Relaxed structures: Ag2BiAsSe4

Hydrostatic pressure was applied to Ag2BiAsSe4. The atoms and the lattice relaxed at each pressure.

Ag2BiAsSe4 (Imma), unstable to distortion according to a learned potential, relaxed in PBEsol (VASP):
{"group": "Imma", "cell": {"a": 7.87, "b": 8.058, "c": 11.243}, "sites": [["Ag", "4a", 0, 0, 0], ["Ag", "4d", 0.25, 0.25, 0.75], ["As", "4c", 0.25, 0.25, 0.25], ["Bi", "4b", 0, 0, 0.5], ["Se", "8h", 0, 0.0089, 0.2425], ["Se", "8i", 0.2349, 0.25, 0.0037]]}

Ag2BiAsSe4 (Imma), at 1 GPa, relaxed in r2SCAN (VASP):
{"group": "Imma", "cell": {"a": 7.934, "b": 8.141, "c": 11.342}, "sites": [["Ag", "4a", 0, 0, 0], ["Ag", "4d", 0.25, 0.25, 0.75], ["As", "4c", 0.25, 0.25, 0.25], ["Bi", "4b", 0, 0, 0.5], ["Se", "8h", 0, 0.0122, 0.2441], ["Se", "8i", 0.2386, 0.25, 0.0055]]}

Ag2BiAsSe4 (Imma), at 1 GPa, relaxed in PBEsol (VASP):
{"group": "Imma", "cell": {"a": 7.835, "b": 8.021, "c": 11.197}, "sites": [["Ag", "4a", 0, 0, 0], ["Ag", "4d", 0.25, 0.25, 0.75], ["As", "4c", 0.25, 0.25, 0.25], ["Bi", "4b", 0, 0, 0.5], ["Se", "8h", 0, 0.0082, 0.2423], ["Se", "8i", 0.2345, 0.25, 0.0035]]}

Ag2BiAsSe4 (Imma), at 2 GPa, relaxed in r2SCAN (VASP):
{"group": "Imma", "cell": {"a": 7.897, "b": 8.103, "c": 11.291}, "sites": [["Ag", "4a", 0, 0, 0], ["Ag", "4d", 0.25, 0.25, 0.75], ["As", "4c", 0.25, 0.25, 0.25], ["Bi", "4b", 0, 0, 0.5], ["Se", "8h", 0, 0.0115, 0.2439], ["Se", "8i", 0.2381, 0.25, 0.0052]]}

Ag2BiAsSe4 (Imma), at 2 GPa, relaxed in PBEsol (VASP):
{"group": "Imma", "cell": {"a": 7.804, "b": 7.987, "c": 11.151}, "sites": [["Ag", "4a", 0, 0, 0], ["Ag", "4d", 0.25, 0.25, 0.75], ["As", "4c", 0.25, 0.25, 0.25], ["Bi", "4b", 0, 0, 0.5], ["Se", "8h", 0, 0.0076, 0.2422], ["Se", "8i", 0.2341, 0.25, 0.0032]]}

Ag2BiAsSe4 (Imma), at 3 GPa, relaxed in r2SCAN (VASP):
{"group": "Imma", "cell": {"a": 7.863, "b": 8.069, "c": 11.244}, "sites": [["Ag", "4a", 0, 0, 0], ["Ag", "4d", 0.25, 0.25, 0.75], ["As", "4c", 0.25, 0.25, 0.25], ["Bi", "4b", 0, 0, 0.5], ["Se", "8h", 0, 0.0109, 0.2437], ["Se", "8i", 0.2377, 0.25, 0.0049]]}

Ag2BiAsSe4 (Imma), at 3 GPa, relaxed in PBEsol (VASP):
{"group": "Imma", "cell": {"a": 7.774, "b": 7.955, "c": 11.109}, "sites": [["Ag", "4a", 0, 0, 0], ["Ag", "4d", 0.25, 0.25, 0.75], ["As", "4c", 0.25, 0.25, 0.25], ["Bi", "4b", 0, 0, 0.5], ["Se", "8h", 0, 0.0072, 0.2421], ["Se", "8i", 0.2338, 0.25, 0.003]]}
